Relaxed structures: ZrPd5As

In ZrPd5As, every Pd atom was replaced by Ni or Pt. Each began in the structure of ZrPd5As, and the atoms and the lattice relaxed within its symmetry.

ZrPd5As (P4/mmm), relaxed in OFR2 (VASP):
{"group": "P4/mmm", "cell": {"a": 4.007, "c": 7.025}, "sites": [["As", "1d", 0.5, 0.5, 0.5], ["Pd", "1c", 0.5, 0.5, 0], ["Pd", "4i", 0, 0.5, 0.2812], ["Zr", "1a", 0, 0, 0]]}

ZrNi5As (P4/mmm), relaxed in r2SCAN+rVV10 (VASP):
{"group": "P4/mmm", "cell": {"a": 3.724, "c": 6.548}, "sites": [["As", "1d", 0.5, 0.5, 0.5], ["Ni", "1c", 0.5, 0.5, 0], ["Ni", "4i", 0, 0.5, 0.2847], ["Zr", "1a", 0, 0, 0]]}

ZrNi5As (P4/mmm), relaxed in OFR2 (VASP):
{"group": "P4/mmm", "cell": {"a": 3.717, "c": 6.555}, "sites": [["As", "1d", 0.5, 0.5, 0.5], ["Ni", "1c", 0.5, 0.5, 0], ["Ni", "4i", 0, 0.5, 0.2837], ["Zr", "1a", 0, 0, 0]]}

ZrPt5As (P4/mmm), relaxed in r2SCAN+rVV10 (VASP):
{"group": "P4/mmm", "cell": {"a": 4.023, "c": 7.156}, "sites": [["As", "1d", 0.5, 0.5, 0.5], ["Pt", "1c", 0.5, 0.5, 0], ["Pt", "4i", 0, 0.5, 0.2797], ["Zr", "1a", 0, 0, 0]]}

ZrPt5As (P4/mmm), relaxed in OFR2 (VASP):
{"group": "P4/mmm", "cell": {"a": 4.012, "c": 7.167}, "sites": [["As", "1d", 0.5, 0.5, 0.5], ["Pt", "1c", 0.5, 0.5, 0], ["Pt", "4i", 0, 0.5, 0.2779], ["Zr", "1a", 0, 0, 0]]}

ZrNi5As (P4/mmm), held on the lattice of ZrPd5As, relaxed in r2SCAN (our DFT code):
{"group": "P4/mmm", "cell": {"a": 4.029, "c": 7.053}, "sites": [["As", "1d", 0.5, 0.5, 0.5], ["Ni", "1c", 0.5, 0.5, 0], ["Ni", "4i", 0, 0.5, 0.2768], ["Zr", "1a", 0, 0, 0]]}

ZrNi5As (P4/mmm), held on the lattice of ZrPd5As, relaxed in PBEsol (our DFT code):
{"group": "P4/mmm", "cell": {"a": 4.001, "c": 6.99}, "sites": [["As", "1d", 0.5, 0.5, 0.5], ["Ni", "1c", 0.5, 0.5, 0], ["Ni", "4i", 0, 0.5, 0.2787], ["Zr", "1a", 0, 0, 0]]}

ZrNi5As (P4/mmm), held on the lattice of ZrPd5As, relaxed in r2SCAN+rVV10 (VASP):
{"group": "P4/mmm", "cell": {"a": 4.019, "c": 7.037}, "sites": [["As", "1d", 0.5, 0.5, 0.5], ["Ni", "1c", 0.5, 0.5, 0], ["Ni", "4i", 0, 0.5, 0.2777], ["Zr", "1a", 0, 0, 0]]}

ZrNi5As (P4/mmm), held on the lattice of ZrPd5As, relaxed in OFR2 (VASP):
{"group": "P4/mmm", "cell": {"a": 4.007, "c": 7.025}, "sites": [["As", "1d", 0.5, 0.5, 0.5], ["Ni", "1c", 0.5, 0.5, 0], ["Ni", "4i", 0, 0.5, 0.2759], ["Zr", "1a", 0, 0, 0]]}
